Relaxed structures from a DFT study of Pd on Zn's site in ZnO (P63mc)

They can include metastable forms and reference structures, such as a clean host or a free molecule. Learned potentials proposed many of the starting structures, and made any amorphous part.

A periodic cell (O36PdZn35), relaxed in r2SCAN:
72
Lattice="9.7064 0 0 4.8532 8.406 0 0 0 10.4233" pbc="T T T"
Zn 3.298 1.802 0.022
Zn 11.295 4.756 0.02
Zn 7.918 4.719 0.064
Zn 6.429 7.298 0.064
O 9.771 1.904 1.936
O 3.259 1.847 1.984
O 6.493 1.863 1.967
O 4.813 4.647 1.966
O 8.046 4.675 2.015
O 11.316 4.7 1.982
O 6.454 7.433 2.016
O 9.7 7.468 1.966
O 12.949 7.494 1.966
Zn 8.163 0.977 2.542
Zn 1.611 0.92 2.571
Zn 4.887 0.922 2.607
Zn 3.194 3.713 2.61
Zn 6.43 3.719 2.612
Zn 9.689 3.735 2.57
Zn 4.819 6.512 2.611
Zn 8.098 6.542 2.626
Zn 11.332 6.571 2.605
O 8.119 0.951 4.547
O 1.624 0.92 4.563
O 4.869 0.933 4.583
O 3.212 3.724 4.585
O 6.448 3.735 4.581
O 9.695 3.747 4.563
O 4.841 6.52 4.58
O 8.098 6.545 4.592
O 11.331 6.552 4.582
Zn 3.239 1.85 5.199
Zn 6.497 1.866 5.193
Zn 9.734 1.883 5.19
Zn 4.831 4.659 5.212
Zn 8.071 4.671 5.188
Zn 11.307 4.682 5.198
Zn 6.462 7.46 5.189
Zn 9.713 7.476 5.224
Zn 12.953 7.496 5.193
O 3.23 1.833 7.182
O 6.477 1.862 7.168
O 9.737 1.883 7.184
O 4.806 4.642 7.189
O 8.034 4.666 7.16
O 11.291 4.677 7.182
O 6.441 7.424 7.162
O 9.691 7.461 7.199
O 12.937 7.478 7.168
Zn 1.624 0.866 7.791
Zn 4.866 0.926 7.816
Zn 8.098 0.937 7.8
Zn 3.184 3.704 7.789
Zn 6.435 3.723 7.813
Zn 9.651 3.77 7.791
Zn 4.823 6.511 7.811
Zn 8.066 6.523 7.818
Zn 11.323 6.547 7.816
O 8.183 0.989 9.748
O 1.792 0.664 9.784
O 4.924 0.938 9.791
O 3.114 3.666 9.778
O 6.386 3.73 9.787
O 9.558 4.018 9.781
O 4.806 6.467 9.786
O 8.092 6.539 9.787
O 11.363 6.596 9.79
Pd 10.224 2.167 10.059
Zn 6.57 1.865 10.412
Zn 4.744 4.607 10.417
Zn 9.707 7.472 10.411
Zn 12.988 7.559 10.411

A periodic cell (O36PdZn35, atomic moments summing to 1.9 μB), relaxed in r2SCAN:
72
Lattice="9.7064 0 0 4.8532 8.406 0 0 0 10.4233" pbc="T T T"
Zn 6.528 1.876 0.002
Zn 8.1 4.636 0.02
Zn 11.34 4.678 0
Pd 9.972 1.743 0.132
O 3.178 1.875 1.95
O 6.424 1.884 1.972
O 4.831 4.675 1.969
O 8.04 4.716 1.989
O 11.303 4.695 1.977
O 6.435 7.521 1.955
O 9.692 7.483 1.965
O 12.927 7.494 1.967
O 9.586 1.962 2.227
Zn 4.807 0.944 2.578
Zn 1.552 0.974 2.625
Zn 3.208 3.745 2.593
Zn 6.447 3.741 2.615
Zn 4.83 6.542 2.584
Zn 8.057 6.584 2.594
Zn 11.312 6.561 2.609
Zn 7.995 0.927 2.653
Zn 9.664 3.851 2.668
O 1.615 0.948 4.594
O 4.858 0.938 4.553
O 8.064 0.931 4.623
O 6.471 3.743 4.59
O 3.23 3.755 4.566
O 9.705 3.79 4.636
O 4.839 6.538 4.557
O 8.093 6.549 4.565
O 11.328 6.549 4.583
Zn 3.253 1.886 5.171
Zn 6.455 1.879 5.234
Zn 9.687 1.901 5.178
Zn 4.851 4.677 5.207
Zn 8.072 4.697 5.246
Zn 11.34 4.692 5.245
Zn 6.463 7.468 5.162
Zn 9.708 7.483 5.205
Zn 12.946 7.474 5.229
O 3.285 1.88 7.136
O 6.477 7.41 7.127
O 6.492 1.859 7.205
O 9.728 1.856 7.158
O 4.852 4.659 7.182
O 8.094 4.652 7.214
O 11.326 4.665 7.215
O 9.708 7.468 7.182
O 12.95 7.462 7.203
Zn 1.659 0.899 7.645
Zn 4.866 0.928 7.818
Zn 8.123 0.931 7.816
Zn 3.236 3.723 7.815
Zn 6.466 3.728 7.822
Zn 9.71 3.701 7.826
Zn 4.861 6.524 7.814
Zn 8.094 6.527 7.821
Zn 11.322 6.537 7.822
O 1.881 0.764 9.566
O 4.924 0.932 9.791
O 8.116 0.926 9.787
O 3.238 3.72 9.794
O 6.477 3.736 9.796
O 9.723 3.755 9.798
O 4.871 6.524 9.792
O 8.14 6.491 9.792
O 11.351 6.54 9.796
Zn 3.291 1.847 10.392
Zn 4.857 4.654 10.417
Zn 6.517 7.411 10.401
Zn 9.729 7.473 10.41
Zn 12.968 7.474 10.415

A periodic cell (O36PdZn35, charge +2), relaxed in r2SCAN:
72
Lattice="9.7064 0 0 4.8532 8.406 0 0 0 10.4233" pbc="T T T"
Zn 3.273 1.798 0.023
Zn 6.516 1.867 0.001
Zn 11.321 4.755 0.045
Zn 12.985 7.47 0.008
Zn 7.917 4.745 0.079
Zn 6.433 7.286 0.072
O 9.806 1.95 1.8
O 3.25 1.847 1.98
O 6.515 1.863 1.961
O 4.826 4.643 1.959
O 8.059 4.686 2.023
O 11.324 4.702 1.995
O 6.452 7.455 2.019
O 9.711 7.477 1.965
O 12.97 7.506 1.969
Zn 1.643 0.914 2.611
Zn 4.891 0.928 2.613
Zn 8.155 0.971 2.559
Zn 3.213 3.72 2.618
Zn 6.437 3.726 2.618
Zn 9.697 3.795 2.618
Zn 4.83 6.496 2.624
Zn 8.104 6.564 2.635
Zn 11.337 6.582 2.619
O 8.158 0.969 4.541
O 1.608 0.945 4.579
O 4.88 0.943 4.586
O 3.226 3.726 4.588
O 6.464 3.736 4.585
O 9.71 3.737 4.582
O 4.854 6.52 4.588
O 8.105 6.556 4.599
O 11.345 6.558 4.59
Zn 3.257 1.863 5.202
Zn 6.508 1.871 5.192
Zn 4.845 4.657 5.218
Zn 8.074 4.683 5.192
Zn 11.337 4.691 5.205
Zn 6.466 7.461 5.192
Zn 9.725 7.483 5.223
Zn 12.967 7.495 5.192
Zn 9.739 1.899 5.273
O 3.241 1.837 7.191
O 6.5 1.856 7.183
O 4.819 4.633 7.196
O 8.05 4.669 7.173
O 11.312 4.683 7.196
O 6.447 7.43 7.169
O 9.703 7.467 7.2
O 12.957 7.486 7.179
O 9.761 1.908 7.31
Zn 1.675 0.853 7.787
Zn 4.877 0.928 7.801
Zn 8.1 0.929 7.779
Zn 3.201 3.707 7.804
Zn 6.444 3.726 7.809
Zn 9.673 3.836 7.803
Zn 4.836 6.497 7.807
Zn 8.079 6.534 7.803
Zn 11.334 6.559 7.799
O 1.694 0.693 9.815
O 4.908 0.938 9.788
O 8.199 0.959 9.787
O 3.113 3.656 9.793
O 6.427 3.715 9.789
O 9.566 3.953 9.845
O 4.821 6.454 9.787
O 8.094 6.549 9.781
O 11.357 6.587 9.788
Pd 9.952 2.026 10.169
Zn 4.759 4.581 10.414
Zn 9.703 7.469 10.419

A periodic cell (O36PdZn35, charge +2, atomic moments summing to 1.8 μB), relaxed in r2SCAN:
72
Lattice="9.7064 0 0 4.8532 8.406 0 0 0 10.4233" pbc="T T T"
Zn 3.264 1.894 0.016
Zn 6.414 1.895 0.013
Zn 4.843 4.679 0.004
Zn 8.051 4.709 0.016
Zn 11.347 4.695 0.018
Zn 6.47 7.439 0.016
Zn 12.921 7.427 0.012
Zn 9.696 7.48 0.012
O 3.23 1.87 1.982
O 6.471 1.871 1.978
O 4.846 4.672 1.977
O 8.084 4.668 1.982
O 11.318 4.67 1.983
O 6.463 7.471 1.982
O 9.699 7.474 1.984
O 12.937 7.478 1.978
O 9.704 1.869 2.064
Zn 1.653 0.909 2.637
Zn 4.85 0.933 2.614
Zn 8.044 0.913 2.648
Zn 3.233 3.738 2.616
Zn 6.457 3.739 2.614
Zn 9.702 3.779 2.646
Zn 4.844 6.534 2.615
Zn 8.085 6.538 2.617
Zn 11.314 6.54 2.614
O 1.616 0.94 4.599
O 4.848 0.939 4.585
O 8.081 0.941 4.608
O 3.234 3.743 4.587
O 6.466 3.745 4.586
O 9.703 3.744 4.607
O 4.848 6.545 4.586
O 8.083 6.545 4.588
O 11.32 6.544 4.586
Zn 3.241 1.88 5.212
Zn 6.454 1.883 5.212
Zn 9.705 1.872 5.215
Zn 4.85 4.676 5.212
Zn 8.076 4.68 5.216
Zn 11.332 4.68 5.214
Zn 6.465 7.47 5.214
Zn 9.704 7.478 5.209
Zn 12.937 7.467 5.213
O 3.23 1.882 7.189
O 6.448 1.882 7.191
O 9.69 1.871 7.21
O 4.842 4.679 7.189
O 8.069 4.68 7.193
O 11.319 4.678 7.19
O 6.456 7.473 7.192
O 9.696 7.478 7.186
O 12.926 7.466 7.19
Zn 1.621 0.935 7.764
Zn 4.838 0.934 7.812
Zn 8.055 0.927 7.754
Zn 3.229 3.748 7.818
Zn 6.451 3.747 7.821
Zn 9.695 3.756 7.759
Zn 4.838 6.539 7.818
Zn 8.08 6.547 7.813
Zn 11.304 6.54 7.816
O 1.677 0.91 9.766
O 4.84 0.936 9.793
O 7.987 0.889 9.759
O 3.227 3.743 9.796
O 6.466 3.746 9.8
O 9.701 3.821 9.759
O 11.305 6.54 9.796
O 4.846 6.551 9.798
O 8.086 6.552 9.79
Pd 9.668 1.862 10.415

A periodic cell (O36PdZn35, charge -2), relaxed in r2SCAN:
72
Lattice="9.7064 0 0 4.8532 8.406 0 0 0 10.4233" pbc="T T T"
Zn 4.854 4.674 0.043
Zn 7.968 4.701 0.068
Zn 6.44 7.349 0.064
O 3.266 1.861 1.986
O 6.456 1.866 1.97
O 4.841 4.662 2.017
O 8.046 4.68 2.03
O 11.333 4.694 1.987
O 6.46 7.428 2.025
O 9.696 7.463 1.97
O 12.932 7.455 1.969
O 9.707 1.865 2.104
Zn 1.608 0.935 2.525
Zn 8.103 0.938 2.531
Zn 9.703 3.721 2.528
Zn 4.863 0.918 2.603
Zn 3.206 3.717 2.606
Zn 6.449 3.707 2.623
Zn 4.819 6.532 2.622
Zn 8.096 6.541 2.636
Zn 11.316 6.546 2.603
O 1.644 0.912 4.536
O 8.041 0.907 4.536
O 9.698 3.769 4.54
O 4.852 0.919 4.581
O 3.227 3.733 4.584
O 6.454 3.727 4.593
O 4.836 6.53 4.593
O 8.091 6.541 4.604
O 11.31 6.544 4.582
Zn 9.697 1.861 5.051
Zn 3.228 1.855 5.201
Zn 6.472 1.855 5.219
Zn 4.841 4.666 5.224
Zn 8.088 4.66 5.204
Zn 11.307 4.671 5.201
Zn 6.46 7.479 5.204
Zn 9.706 7.473 5.249
Zn 12.928 7.482 5.218
O 9.652 1.837 7.006
O 3.229 1.856 7.162
O 6.445 1.858 7.183
O 4.831 4.659 7.188
O 8.06 4.656 7.166
O 11.307 4.67 7.163
O 6.445 7.461 7.165
O 9.687 7.46 7.216
O 12.92 7.455 7.182
Zn 4.829 0.93 7.841
Zn 8.102 0.942 7.832
Zn 1.553 0.963 7.81
Zn 3.195 3.714 7.826
Zn 6.451 3.722 7.825
Zn 9.693 3.669 7.806
Zn 4.833 6.531 7.823
Zn 8.052 6.519 7.83
Zn 11.309 6.518 7.843
O 1.9 0.627 9.725
O 9.581 4.128 9.728
O 4.881 0.941 9.807
O 8.073 0.926 9.756
O 6.429 3.729 9.796
O 3.304 3.772 9.782
O 4.824 6.509 9.794
O 8.082 6.53 9.795
O 11.343 6.55 9.809
Pd 10.344 2.23 9.962
Zn 3.242 1.888 10.413
Zn 6.536 1.854 10.406
Zn 11.344 4.653 10.414
Zn 9.7 7.466 10.398
Zn 12.956 7.536 10.406

A periodic cell (O36PdZn35, charge -1, atomic moments summing to 0.9 μB), relaxed in r2SCAN:
72
Lattice="9.7064 0 0 4.8532 8.406 0 0 0 10.4233" pbc="T T T"
Zn 3.284 1.843 0.004
Zn 4.807 4.642 0.006
Zn 11.331 4.726 0.005
Zn 7.963 4.716 0.054
Zn 6.448 7.339 0.056
O 3.261 1.855 1.983
O 6.471 1.868 1.968
O 9.725 1.876 2.036
O 4.828 4.655 1.982
O 8.048 4.679 2.013
O 11.327 4.697 1.983
O 6.46 7.429 2.015
O 9.701 7.468 1.965
O 12.942 7.472 1.968
Zn 1.602 0.927 2.543
Zn 8.127 0.955 2.541
Zn 9.694 3.723 2.541
Zn 4.875 0.921 2.603
Zn 3.203 3.716 2.606
Zn 6.442 3.719 2.612
Zn 4.823 6.522 2.612
Zn 8.1 6.542 2.624
Zn 11.326 6.56 2.602
O 1.64 0.916 4.546
O 8.079 0.928 4.546
O 9.702 3.762 4.545
O 4.861 0.927 4.58
O 3.225 3.73 4.583
O 6.455 3.732 4.583
O 4.842 6.526 4.583
O 8.098 6.543 4.593
O 11.322 6.548 4.581
Zn 9.719 1.874 5.108
Zn 3.236 1.854 5.2
Zn 6.485 1.861 5.204
Zn 4.842 4.664 5.217
Zn 8.086 4.665 5.194
Zn 11.311 4.677 5.199
Zn 6.466 7.471 5.195
Zn 9.711 7.474 5.237
Zn 12.942 7.488 5.204
O 9.695 1.862 7.075
O 3.229 1.85 7.172
O 6.462 1.859 7.173
O 4.824 4.653 7.187
O 8.05 4.661 7.159
O 11.306 4.674 7.171
O 6.445 7.442 7.159
O 9.691 7.462 7.207
O 12.93 7.469 7.173
Zn 1.583 0.917 7.798
Zn 4.846 0.93 7.831
Zn 8.105 0.943 7.818
Zn 3.197 3.714 7.807
Zn 6.449 3.721 7.815
Zn 9.676 3.716 7.798
Zn 4.83 6.525 7.815
Zn 8.059 6.52 7.826
Zn 11.319 6.533 7.831
O 1.888 0.647 9.733
O 9.598 4.12 9.732
O 4.922 0.946 9.797
O 8.14 0.964 9.753
O 3.213 3.722 9.78
O 6.42 3.736 9.788
O 4.828 6.492 9.788
O 8.097 6.543 9.788
O 11.371 6.593 9.797
Pd 10.269 2.196 10.023
Zn 6.568 1.865 10.408
Zn 9.714 7.475 10.4
Zn 12.991 7.559 10.408

A periodic cell (O36PdZn35, charge +1, atomic moments summing to 2.8 μB), relaxed in r2SCAN:
72
Lattice="9.7064 0 0 4.8532 8.406 0 0 0 10.4233" pbc="T T T"
Zn 3.28 1.891 0.001
Zn 6.426 1.888 0.001
Zn 8.061 4.703 -0.001
Zn 11.364 4.697 -0.001
Zn 12.935 7.425 -0.001
O 3.232 1.868 1.963
O 6.468 1.864 1.964
O 9.705 1.863 2.041
O 4.853 4.67 1.96
O 8.086 4.662 1.963
O 11.322 4.664 1.962
O 6.465 7.472 1.963
O 9.702 7.468 1.963
O 12.938 7.47 1.963
Zn 1.653 0.911 2.627
Zn 4.846 0.924 2.605
Zn 8.049 0.909 2.627
Zn 3.24 3.738 2.603
Zn 6.459 3.732 2.606
Zn 9.704 3.773 2.628
Zn 4.847 6.53 2.606
Zn 8.087 6.534 2.602
Zn 11.312 6.534 2.604
O 1.623 0.939 4.588
O 4.857 0.933 4.572
O 8.093 0.936 4.587
O 3.244 3.741 4.571
O 6.474 3.738 4.574
O 9.713 3.737 4.588
O 4.857 6.54 4.574
O 8.092 6.54 4.572
O 11.326 6.542 4.572
Zn 3.254 1.88 5.197
Zn 6.467 1.875 5.2
Zn 9.711 1.87 5.212
Zn 4.86 4.674 5.206
Zn 8.085 4.677 5.2
Zn 11.343 4.679 5.197
Zn 6.476 7.467 5.201
Zn 9.71 7.474 5.203
Zn 12.946 7.464 5.201
O 3.239 1.874 7.173
O 6.46 1.873 7.176
O 9.7 1.861 7.209
O 4.852 4.67 7.182
O 8.079 4.67 7.177
O 11.331 4.669 7.174
O 6.468 7.462 7.177
O 9.704 7.47 7.177
O 12.94 7.46 7.176
Zn 1.637 0.921 7.746
Zn 8.058 0.917 7.747
Zn 9.705 3.755 7.744
Zn 4.848 0.929 7.79
Zn 3.237 3.737 7.801
Zn 6.463 3.735 7.8
Zn 4.849 6.532 7.798
Zn 8.089 6.536 7.793
Zn 11.317 6.535 7.791
O 1.702 0.897 9.747
O 7.997 0.883 9.749
O 9.714 3.827 9.744
O 4.852 0.932 9.773
O 3.243 3.741 9.783
O 6.481 3.735 9.782
O 4.857 6.549 9.781
O 8.101 6.545 9.773
O 11.321 6.538 9.773
Pd 9.697 1.863 10.386
Zn 4.867 4.678 10.412
Zn 6.486 7.431 10.422
Zn 9.713 7.476 10.416

A periodic cell (O36PdZn35, charge +2), relaxed in r2SCAN:
72
Lattice="9.7064 0 0 4.8532 8.406 0 0 0 10.4233" pbc="T T T"
Zn 3.255 1.966 0.027
Zn 6.431 1.959 0.029
Zn 4.849 4.758 0.007
Zn 9.694 7.543 0.017
Zn 12.947 7.55 0.018
Zn 6.431 7.58 0.01
Pd 9.674 2.255 0.248
O 8.111 4.598 1.922
O 11.263 4.6 1.929
O 3.213 1.859 1.986
O 6.45 1.859 1.988
O 4.838 4.672 1.978
O 6.478 7.428 1.969
O 12.9 7.42 1.976
O 9.687 7.462 1.984
O 9.677 1.641 2.142
Zn 4.831 0.923 2.629
Zn 3.223 3.733 2.605
Zn 6.446 3.731 2.607
Zn 4.837 6.539 2.622
Zn 8.089 6.486 2.594
Zn 11.283 6.484 2.595
Zn 1.696 0.837 2.684
Zn 7.956 0.827 2.69
Zn 9.686 3.671 2.655
O 1.634 0.942 4.63
O 8.047 0.941 4.634
O 4.84 0.957 4.603
O 3.233 3.745 4.576
O 6.454 3.744 4.577
O 9.695 3.736 4.596
O 4.842 6.577 4.6
O 8.07 6.554 4.567
O 11.316 6.556 4.568
Zn 9.694 1.842 5.195
Zn 4.843 4.698 5.197
Zn 8.055 4.692 5.186
Zn 11.338 4.693 5.182
Zn 9.693 7.483 5.199
Zn 3.237 1.896 5.255
Zn 6.444 1.893 5.257
Zn 6.467 7.479 5.257
Zn 12.922 7.478 5.258
O 3.211 1.912 7.242
O 6.472 1.912 7.243
O 9.685 1.917 7.171
O 4.84 4.727 7.178
O 11.346 4.744 7.152
O 8.037 4.75 7.157
O 9.692 7.521 7.181
O 6.449 7.567 7.238
O 12.932 7.553 7.241
Zn 9.69 3.82 7.603
Zn 4.842 0.973 7.817
Zn 3.232 3.795 7.811
Zn 6.444 3.795 7.812
Zn 4.841 6.582 7.819
Zn 8.068 6.607 7.805
Zn 11.308 6.597 7.806
Zn 1.573 1.024 7.858
Zn 8.103 1.009 7.864
O 9.701 3.916 9.551
O 4.84 1.006 9.806
O 3.231 3.812 9.793
O 6.465 3.806 9.793
O 4.844 6.627 9.798
O 11.324 6.64 9.794
O 8.055 6.662 9.79
O 1.529 1.131 9.875
O 8.132 1.078 9.885
Zn 8.054 4.792 10.372
Zn 11.337 4.768 10.376

A periodic cell (O36PdZn35, charge -1, atomic moments summing to 0.9 μB), relaxed in r2SCAN:
72
Lattice="9.7064 0 0 4.8532 8.406 0 0 0 10.4233" pbc="T T T"
Zn 3.217 1.877 0.017
Zn 8.137 4.624 -0.001
Zn 11.32 4.638 0.005
Zn 4.872 4.681 0.012
Pd 10.192 1.667 0.374
O 3.247 1.895 2.02
O 6.42 1.906 1.979
O 4.854 4.705 1.991
O 8.056 4.731 1.982
O 11.331 4.709 1.997
O 6.466 7.523 1.98
O 9.71 7.487 1.975
O 12.933 7.485 1.983
O 9.56 1.988 2.343
Zn 4.843 0.936 2.61
Zn 7.985 0.927 2.624
Zn 1.585 1 2.626
Zn 3.236 3.769 2.608
Zn 6.471 3.759 2.614
Zn 4.85 6.574 2.598
Zn 8.082 6.585 2.599
Zn 11.323 6.566 2.619
Zn 9.684 3.879 2.663
O 4.862 0.935 4.585
O 8.035 0.925 4.611
O 1.623 0.956 4.601
O 3.242 3.777 4.584
O 6.477 3.757 4.595
O 9.707 3.814 4.641
O 4.847 6.554 4.573
O 8.107 6.56 4.577
O 11.325 6.553 4.596
Zn 9.662 1.906 5.123
Zn 3.259 1.902 5.172
Zn 4.864 4.695 5.226
Zn 6.477 7.478 5.173
Zn 9.717 7.488 5.249
Zn 12.944 7.482 5.242
Zn 6.455 1.892 5.25
Zn 8.079 4.709 5.26
Zn 11.342 4.697 5.263
O 3.272 1.896 7.13
O 9.685 1.868 7.099
O 6.476 7.42 7.131
O 6.46 1.88 7.207
O 4.855 4.677 7.196
O 8.094 4.669 7.221
O 11.327 4.668 7.224
O 9.709 7.478 7.218
O 12.943 7.463 7.202
Zn 1.611 0.932 7.614
Zn 8.105 0.949 7.845
Zn 3.24 3.73 7.838
Zn 6.47 3.739 7.84
Zn 4.856 6.546 7.833
Zn 8.087 6.538 7.847
Zn 4.844 0.947 7.85
Zn 9.707 3.684 7.854
Zn 11.328 6.538 7.855
O 1.864 0.794 9.499
O 8.011 0.897 9.758
O 4.857 0.954 9.819
O 3.265 3.748 9.806
O 9.731 3.744 9.788
O 6.475 3.755 9.807
O 4.87 6.538 9.803
O 8.117 6.512 9.815
O 11.34 6.52 9.822
Zn 6.512 1.877 10.416
Zn 6.496 7.481 10.402
Zn 9.73 7.484 10.408
Zn 12.964 7.513 10.415

A periodic cell (O36PdZn35, charge -1, atomic moments summing to 1 μB), relaxed in r2SCAN:
72
Lattice="9.7064 0 0 4.8532 8.406 0 0 0 10.4233" pbc="T T T"
Zn 4.86 4.66 -0.001
Pd 9.789 1.543 0.444
O 3.231 1.861 1.949
O 6.473 1.864 1.949
O 4.855 4.659 1.977
O 8.069 4.693 1.964
O 11.345 4.69 1.962
O 6.484 7.453 1.986
O 9.711 7.47 1.966
O 12.936 7.454 1.975
O 9.679 1.952 2.531
Zn 1.643 0.906 2.623
Zn 4.852 0.934 2.566
Zn 8.038 0.893 2.628
Zn 3.227 3.726 2.582
Zn 6.481 3.727 2.587
Zn 9.705 3.876 2.634
Zn 4.853 6.532 2.586
Zn 8.098 6.542 2.603
Zn 11.321 6.54 2.601
O 4.862 0.932 4.544
O 1.668 0.92 4.606
O 8.047 0.909 4.614
O 3.245 3.747 4.56
O 6.479 3.739 4.567
O 9.715 3.832 4.621
O 4.859 6.534 4.564
O 8.103 6.546 4.575
O 11.326 6.544 4.575
Zn 9.708 1.903 5.052
Zn 3.266 1.883 5.196
Zn 6.461 1.875 5.211
Zn 4.864 4.672 5.203
Zn 8.078 4.691 5.244
Zn 11.352 4.689 5.243
Zn 6.479 7.464 5.199
Zn 9.716 7.479 5.214
Zn 12.949 7.459 5.21
O 9.704 1.893 7.052
O 3.26 1.876 7.16
O 6.457 1.871 7.176
O 4.853 4.661 7.175
O 8.07 4.676 7.199
O 11.341 4.677 7.199
O 6.469 7.446 7.158
O 9.708 7.471 7.189
O 12.946 7.455 7.172
Zn 1.585 0.948 7.692
Zn 8.127 0.951 7.735
Zn 4.852 0.93 7.832
Zn 3.234 3.729 7.824
Zn 6.468 3.73 7.828
Zn 9.704 3.703 7.827
Zn 4.853 6.531 7.812
Zn 8.083 6.538 7.838
Zn 11.329 6.538 7.839
O 1.716 0.878 9.61
O 8.053 0.897 9.667
O 9.711 3.876 9.729
O 4.868 0.946 9.801
O 3.25 3.736 9.794
O 6.472 3.738 9.797
O 4.862 6.511 9.781
O 8.075 6.568 9.804
O 11.352 6.561 9.805
Zn 3.207 1.859 10.383
Zn 6.528 1.86 10.386
Zn 8.115 4.669 10.398
Zn 11.313 4.659 10.397
Zn 6.445 7.51 10.416
Zn 9.716 7.47 10.403
Zn 12.982 7.504 10.409

A periodic cell (O70PdZn69, atomic moments summing to 1.9 μB), relaxed in r2SCAN:
140
Lattice="9.7064 5.604 -5.2116 3.2355 11.208 5.2116 11.3242 -2.802 5.2116" pbc="T T T"
O 11.313 4.703 -3.253
O 8.088 4.677 -3.226
O 9.613 7.534 -2.979
Zn 6.47 3.736 -2.604
Zn 9.71 3.751 -2.597
Zn 11.29 6.558 -2.574
Zn 8.012 6.521 -2.545
O 6.476 3.734 -0.627
O 9.714 3.74 -0.62
O 12.937 3.744 -0.631
O 16.184 3.753 -0.634
O 8.067 6.523 -0.571
O 11.318 6.541 -0.604
O 14.546 6.543 -0.644
O 12.938 9.342 -0.643
O 9.714 9.377 -0.564
O 11.336 12.154 -0.63
Zn 3.283 1.861 -0.032
Zn 6.503 1.87 0.003
Zn 9.728 1.873 0.009
Zn 12.949 1.879 0.008
Zn 4.861 4.672 -0.004
Zn 8.091 4.657 0.024
Zn 11.327 4.676 0.019
Zn 14.56 4.676 -0.011
Zn 17.816 4.67 0
Zn 6.456 7.475 0.021
Zn 9.691 7.488 -0.001
Zn 12.936 7.483 -0.002
Zn 16.171 7.46 -0.016
Zn 8.079 10.294 0.019
Zn 11.347 10.296 0.02
Zn 14.557 10.263 -0.006
Zn 12.958 13.072 0.004
O 4.848 -0.928 1.972
O 3.202 1.864 1.952
O 6.468 1.862 1.983
O 9.717 1.855 1.986
O 12.94 1.864 1.985
O 16.183 1.878 1.979
O 1.602 4.68 1.982
O 4.846 4.66 1.975
O 8.087 4.653 1.998
O 11.318 4.668 1.993
O 14.545 4.671 1.967
O 17.769 4.676 1.975
O 6.464 7.457 1.992
O 9.702 7.474 1.985
O 12.935 7.479 1.973
O 16.169 7.476 1.968
O 19.394 7.502 1.982
O 8.083 10.279 1.994
O 11.332 10.287 1.994
O 14.553 10.285 1.974
O 17.784 10.298 1.98
O 9.719 13.082 1.976
O 12.947 13.094 1.98
O 16.168 13.097 1.979
Zn 4.834 0.941 2.588
Zn 8.09 0.929 2.605
Zn 11.33 0.906 2.616
Zn 14.567 0.937 2.6
Zn 3.22 3.735 2.589
Zn 6.462 3.729 2.611
Zn 9.707 3.72 2.618
Zn 12.937 3.732 2.609
Zn 16.159 3.743 2.606
Zn 4.845 6.527 2.609
Zn 8.088 6.53 2.605
Zn 11.321 6.543 2.608
Zn 14.55 6.539 2.588
Zn 17.789 6.543 2.597
Zn 6.469 9.331 2.606
Zn 9.71 9.345 2.604
Zn 12.943 9.341 2.607
Zn 16.172 9.347 2.587
Zn 19.404 9.37 2.6
Zn 8.097 12.15 2.604
Zn 11.333 12.154 2.612
Zn 14.561 12.153 2.606
Zn 17.789 12.171 2.598
Zn 16.165 14.966 2.604
Zn 21.004 6.622 2.676
O 5.099 11.993 4.37
O 9.698 -1.889 4.575
O 8.088 0.931 4.583
O 14.565 0.933 4.58
O 11.327 0.95 4.585
O 6.47 3.728 4.588
O 9.711 3.719 4.594
O 12.943 3.729 4.587
O 16.172 3.736 4.583
O 4.858 6.526 4.586
O 8.103 6.516 4.584
O 11.331 6.536 4.586
O 14.553 6.53 4.563
O 17.814 6.529 4.571
O 3.254 9.334 4.572
O 6.509 9.291 4.58
O 9.723 9.337 4.584
O 12.952 9.338 4.581
O 16.191 9.34 4.57
O 19.429 9.35 4.574
O 8.141 12.136 4.58
O 11.351 12.144 4.589
O 14.575 12.15 4.58
O 17.806 12.175 4.573
O 21.043 12.154 4.584
Zn 9.709 1.846 5.222
Zn 12.948 1.864 5.215
Zn 8.094 4.652 5.212
Zn 11.323 4.667 5.208
Zn 14.558 4.671 5.21
Zn 6.487 7.437 5.217
Zn 9.71 7.469 5.206
Zn 12.947 7.473 5.21
Zn 16.182 7.455 5.157
Zn 4.895 10.227 5.187
Zn 8.099 10.268 5.201
Zn 11.336 10.275 5.209
Zn 14.568 10.281 5.184
Zn 17.812 10.303 5.163
Zn 21.042 10.286 5.212
Zn 19.429 13.097 5.213
Zn 22.672 13.064 5.217
Pd 11.54 -1.061 5.337
O 16.184 7.425 7.125
O 17.839 10.301 7.132
O 11.322 4.688 7.187
O 14.558 4.665 7.186
O 9.707 7.486 7.185
O 12.951 7.476 7.188
O 11.339 10.271 7.19
O 14.579 10.266 7.16
Zn 16.224 9.315 7.659
Zn 12.935 3.752 7.815
Zn 14.569 6.537 7.802
Zn 11.325 6.558 7.814
Zn 12.97 9.346 7.813
Zn 9.708 9.355 7.81
